Relaxed structures from a DFT study of Sb on Ga's site in GaAs (F-43m)

They can include metastable forms and reference structures, such as a clean host or a free molecule. Learned potentials proposed many of the starting structures, and made any amorphous part.

A periodic cell (As27Ga26Sb, charge -1, net moment 1 μB), relaxed in DD-RSH-CAM:
54
Lattice="-8.502 0 8.502 0 8.502 8.502 -8.502 8.502 0" pbc="T T T"
Sb -7.969 7.855 0.517
Ga -0.064 2.883 2.823
As -4.281 4.295 4.221
As -7.125 7.122 4.228
As -9.959 9.951 4.245
Ga -5.7 5.715 5.643
Ga -2.847 2.901 5.654
Ga -8.531 8.528 5.659
As -7.117 4.276 7.038
As -12.756 9.954 7.048
As -9.944 7.095 7.061
As -4.265 7.123 7.062
As -7.105 9.946 7.07
As -9.927 12.82 7.08
Ga -5.675 2.89 8.438
Ga -8.521 5.678 8.484
Ga -2.913 5.674 8.5
Ga -11.345 8.527 8.476
Ga -5.686 8.523 8.492
Ga -8.521 11.367 8.484
As -9.964 4.274 9.888
As -12.775 7.118 9.88
As -7.104 7.098 9.902
As -9.934 9.945 9.901
As -4.292 9.988 9.884
As -12.779 12.732 9.914
As -7.134 12.841 9.87
As -15.487 10.09 10.013
As -10.214 15.485 10.141
Ga -11.358 5.713 11.305
Ga -5.698 5.663 11.312
Ga -8.513 8.523 11.321
Ga -5.725 11.411 11.28
Ga -14.148 8.532 11.357
Ga -2.969 8.581 11.377
Ga -11.349 11.34 11.355
Ga -8.575 14.158 11.38
As -9.941 7.122 12.742
As -7.121 9.988 12.715
As -15.597 12.727 12.728
As -12.779 15.574 12.729
As -12.699 9.896 12.806
As -9.913 12.689 12.816
Ga -5.624 8.586 14.037
Ga -8.506 5.672 14.095
Ga -14.151 11.339 14.158
Ga -11.354 14.148 14.152
Ga -11.226 8.577 14.283
Ga -8.578 11.239 14.271
As -15.35 15.474 15.287
As -12.685 12.684 15.593
As -9.681 9.714 15.827
Ga -11.235 11.235 16.931
Ga -14.119 14.15 16.933

A periodic cell (As27Ga26Sb, charge -2), relaxed in DD-RSH-CAM:
54
Lattice="-8.502 0 8.502 0 8.502 8.502 -8.502 8.502 0" pbc="T T T"
Ga -5.717 2.934 2.82
Ga -8.488 5.826 2.779
Ga -2.894 0.195 2.957
As -4.247 4.306 4.242
As -7.046 7.161 4.226
As -9.864 10.042 4.269
Ga -5.636 0.063 5.666
Ga -2.825 2.896 5.687
Ga -5.7 5.686 5.671
Ga -8.498 8.532 5.652
Ga -8.515 2.741 5.779
As -4.263 7.132 7.045
As -7.061 4.224 7.1
As -9.906 7.096 7.062
As -7.063 9.946 7.076
As -12.751 9.985 7.094
As -9.868 12.806 7.05
Ga -2.654 5.9 8.414
Ga -11.268 2.807 8.493
Ga -8.474 5.681 8.481
Ga -11.323 8.536 8.47
Ga -5.655 8.524 8.508
Ga -8.496 11.362 8.476
Ga -14.206 11.296 8.609
Sb -8.884 16.053 8.697
As -15.748 9.8 9.736
As -12.705 12.781 9.774
As -9.898 4.277 9.918
As -12.761 7.129 9.888
As -7.057 7.092 9.925
As -9.909 9.95 9.908
As -4.284 10.006 9.928
As -7.101 12.853 9.853
As -10.744 15.025 10.757
Ga -14.214 8.621 11.246
Ga -16.906 11.322 11.243
Ga -11.327 5.724 11.312
Ga -8.483 8.531 11.325
Ga -11.328 11.43 11.311
Ga -14.063 14.159 11.279
As -12.714 9.938 12.7
As -15.523 12.743 12.673
As -9.899 7.115 12.755
As -7.073 9.96 12.75
As -9.796 12.684 12.796
As -12.771 15.612 12.806
Ga -14.13 11.341 14.132
Ga -11.275 14.142 14.105
Ga -16.922 14.155 14.089
Ga -11.309 8.571 14.184
As -15.494 15.58 15.453
As -12.677 12.722 15.56
As -9.818 9.749 15.761
Ga -14.109 14.185 16.909

A periodic cell (As27Ga26Sb, charge -4), relaxed in DD-RSH-CAM:
54
Lattice="-8.502 0 8.502 0 8.502 8.502 -8.502 8.502 0" pbc="T T T"
Ga -5.635 2.863 2.787
Ga -2.974 0.209 2.957
As -4.22 4.303 4.222
As -7.052 7.123 4.161
As -9.852 10.009 4.205
Ga -2.785 2.865 5.638
Ga -5.654 5.74 5.648
Ga -8.473 8.509 5.593
Ga -14.305 8.494 5.827
As -7.026 4.242 7.039
As -9.894 7.099 7.027
As -4.165 7.126 7.046
As -7.038 9.923 7.035
As -12.743 9.97 7.041
As -9.894 12.761 7.047
Ga -11.199 2.822 8.382
Ga -8.437 5.684 8.44
Ga -11.325 8.533 8.445
Ga -5.596 8.512 8.471
Ga -8.454 11.355 8.457
Ga -11.16 14.326 8.524
Ga -14.168 11.289 8.564
Sb -9.151 15.96 9.144
As -15.75 9.82 9.66
As -4.208 10.017 9.844
As -12.713 12.756 9.81
As -9.883 4.3 9.883
As -12.763 7.125 9.864
As -7.026 7.102 9.899
As -9.883 9.929 9.886
As -7.032 12.751 9.889
As -11.019 15.028 10.995
Ga -8.527 14.318 11.145
Ga -8.388 2.822 11.204
Ga -14.23 8.646 11.207
Ga -11.305 5.745 11.3
Ga -8.444 8.535 11.329
Ga -11.307 11.39 11.31
Ga -14.05 14.194 11.312
As -12.698 9.911 12.701
As -9.787 12.744 12.711
As -15.547 12.763 12.686
As -9.867 7.123 12.761
As -7.029 9.959 12.751
As -12.908 15.671 12.917
Ga -11.297 14.186 14.042
Ga -14.11 11.354 14.108
Ga -11.206 8.644 14.23
Ga -8.532 11.291 14.174
Ga -16.912 14.179 14.176
As -12.681 12.761 15.539
As -9.651 9.816 15.748
As -15.717 15.658 15.716
Ga -14.17 14.177 16.902

A periodic cell (As27Ga26Sb, charge -3, net moment 1 μB), relaxed in DD-RSH-CAM:
54
Lattice="-8.502 0 8.502 0 8.502 8.502 -8.502 8.502 0" pbc="T T T"
Ga -8.498 5.851 2.708
Ga -5.68 2.902 2.8
Ga -2.93 0.209 2.938
As -4.234 4.306 4.231
As -7.044 7.151 4.206
As -9.866 10.029 4.243
Ga -8.49 8.525 5.627
Ga -5.694 0.036 5.706
Ga -2.805 2.893 5.671
Ga -5.673 5.711 5.665
As -9.905 7.098 7.046
As -4.212 7.144 7.043
As -7.054 4.234 7.066
As -7.056 9.94 7.058
As -12.746 9.977 7.067
As -9.885 12.799 7.063
Ga -11.222 2.809 8.416
Ga -8.461 5.683 8.463
Ga -2.689 5.86 8.485
Ga -11.327 8.534 8.461
Ga -5.628 8.523 8.492
Ga -8.479 11.363 8.473
Ga -14.214 11.279 8.578
Sb -8.948 15.9 8.929
As -15.76 9.788 9.707
As -12.73 12.75 9.791
As -9.897 4.288 9.9
As -12.765 7.128 9.878
As -7.045 7.098 9.911
As -9.901 9.943 9.9
As -4.247 10.023 9.878
As -7.071 12.805 9.876
As -10.867 15.019 10.869
Ga -8.403 2.817 11.219
Ga -14.219 8.638 11.233
Ga -11.317 5.739 11.308
Ga -8.466 8.535 11.327
Ga -11.319 11.414 11.317
Ga -14.078 14.159 11.293
As -12.703 9.924 12.705
As -7.059 9.969 12.747
As -15.55 12.749 12.686
As -9.782 12.722 12.745
As -9.885 7.125 12.761
As -12.815 15.625 12.828
Ga -14.12 11.349 14.121
Ga -11.282 14.15 14.081
Ga -16.916 14.18 14.139
Ga -11.242 8.629 14.218
Ga -8.546 11.267 14.233
As -12.682 12.743 15.554
As -15.573 15.639 15.562
As -9.713 9.774 15.768
Ga -14.142 14.183 16.905

A periodic cell (As27Ga26Sb, charge +2), relaxed in r2SCAN:
54
Lattice="-8.502 0 8.502 0 8.502 8.502 -8.502 8.502 0" pbc="T T T"
Ga -2.884 2.885 0.043
Ga -5.637 5.628 0.07
Ga -5.65 2.818 2.849
Ga -2.833 5.648 2.835
Ga -2.87 0.037 2.872
Ga -0.046 2.881 2.883
Ga -8.428 5.628 2.866
Ga -5.62 8.426 2.883
As -4.248 4.247 4.251
As -7.081 7.078 4.281
As -9.914 9.912 4.261
Ga -5.63 0.035 5.629
Ga -8.455 2.885 5.613
Ga -0.067 5.627 5.636
Ga -2.885 8.43 5.613
Ga -2.85 2.82 5.655
Ga -5.663 5.647 5.669
Ga -11.33 5.687 5.673
Ga -8.504 8.504 5.681
Ga -5.688 11.33 5.685
As -7.094 4.258 7.096
As -9.918 7.091 7.086
As -4.272 7.081 7.086
As -12.748 9.911 7.091
As -7.089 9.915 7.091
As -9.927 12.715 7.076
Ga -2.863 5.628 8.436
Sb -8.508 0.031 8.497
Ga -5.619 2.881 8.459
Ga -8.501 5.69 8.501
Ga -11.324 8.504 8.499
Ga -5.68 8.504 8.502
Ga -8.502 11.323 8.501
As -9.907 4.259 9.909
As -12.726 7.08 9.92
As -7.084 7.09 9.918
As -9.914 9.916 9.913
As -4.255 9.911 9.913
As -7.073 12.712 9.93
As -12.735 12.772 9.934
As -15.473 10.006 10.035
As -9.987 15.492 9.997
Ga -5.675 5.684 11.327
Ga -8.5 8.504 11.319
Ga -11.319 11.331 11.314
As -9.917 7.082 12.728
As -12.756 9.947 12.75
As -7.089 9.91 12.745
As -9.936 12.774 12.733
As -15.571 12.771 12.768
As -12.752 15.577 12.751
As -10.037 10.017 15.465
As -15.513 15.493 15.517
As -12.771 12.773 15.57
